Relaxed structures: BN

In BN, a fraction x of the B atoms was replaced by In. Every composition used one cell of 8 atoms with 4 of these sites, and the atoms and the lattice relaxed.

InB3N4 (P-43m), relaxed in r2SCAN (VASP):
{"group": "P-43m", "cell": {"a": 4.012}, "sites": [["B", "3c", 0, 0.5, 0.5], ["In", "1a", 0, 0, 0], ["N", "4e", 0.2834, 0.2834, 0.7166]]}

In3BN4 (P-43m), relaxed in r2SCAN (VASP):
{"group": "P-43m", "cell": {"a": 4.646}, "sites": [["B", "1b", 0.5, 0.5, 0.5], ["In", "3d", 0, 0, 0.5], ["N", "4e", 0.2958, 0.2958, 0.2958]]}
